Cubic Pd7Al from first principles

Pd7Al was derived from Ag7Al (Fm-3m) by replacing Ag by Pd.

We optimised the atoms and lattice with plane-wave r2SCAN, keeping the symmetry. We then ran the hybrid HSE06 on the result. For comparison we relaxed it with PBEsol and the machine-learned potential PET-OMat-S.

Computing times, on virtual CPUs of a shared AMD EPYC server
Method | k-points | One run
r2SCAN | 9×9×9 | 29 s on 1 CPU
PBEsol | 9×9×9 | 19 s on 1 CPU
r2SCAN+D3(BJ)-ATM | 9×9×9 | 19 s on 1 CPU
HSE06 | 7×7×7 | 31 s on 8 CPUs
PET-OMat-S | n/a | under 1 s on 1 CPU
PBEsol+DMFT (w2dynamics) | 12×12×12 | not given
One run is the wall time to compute the 8-atom cell from scratch, at fixed geometry with those k-points, plus any analysis of its bands, orbitals and charges, which differs between methods. DMFT's k-points and times are for primitive cells, which can have fewer atoms, and one run covers its bands and all the iterations of its loop.

The resistivity is only the part that phonons cause in a perfect, ordered crystal, by the Boltzmann equation with harmonic phonons and no thermal expansion. In tests, half of 74 compounds measured 1.1 to 2 times r2SCAN's value, or 1.2 to 2.1 times PBEsol's, in part from their defects. A quarter measured more, carbides often several times as much, and a few about a third less than was computed. HSE06 tends to make a metal's bands too wide and its moments too large, so a GGA is often nearer to measurement. The density of states is a broadened average over interpolated bands, and can be 20% or more from the value at the Fermi level itself.

The crystal is cubic (Fm-3m). Its primitive cell in POSCAR format:
Pd7Al
1.0
0 3.8894 3.8894
3.8894 0 3.8894
3.8894 3.8894 0
Al Pd
1 7
Direct
0.5 0.5 0.5
0 0 0
0.5 0 0
0.5 0 0.5
0 0.5 0.5
0 0.5 0
0.5 0.5 0
0 0 0.5

Property | r2SCAN | HSE06 | PBEsol | PET-OMat-S
Formation energy (eV/atom) | −0.322 | n/a | −0.328 | −0.321
Volume per atom (Å³) | 14.71 | n/a | 14.40 | 15.07
Resistivity from phonons at 300 K (mean over directions), in μΩ cm | 17.52 | n/a | 14.46 | n/a
Bulk modulus (GPa) | n/a | n/a | 199 | 162
Density of states at E_F (states/eV per atom) | 1.27 | 0.90 | 1.33 | n/a
Shear modulus (GPa) | n/a | n/a | 62 | 42

It has no band gap in r2SCAN, and the states at the Fermi level are mainly Pd d. It has none in HSE06 either. The tight-binding model GFN1-xTB disagrees on the shear modulus, giving 21 GPa. Dynamical mean-field theory (PBEsol+DMFT in w2dynamics; U = 5.1 eV and J = 0.7 eV on Pd d) describes the paramagnet at 600 K. Such results depend on U and J. The paramagnet is a Fermi liquid. It has a mass enhancement of 1.2 and no large unscreened d moment.

At 0 K, r2SCAN finds no imaginary vibration in a supercell of 64 atoms.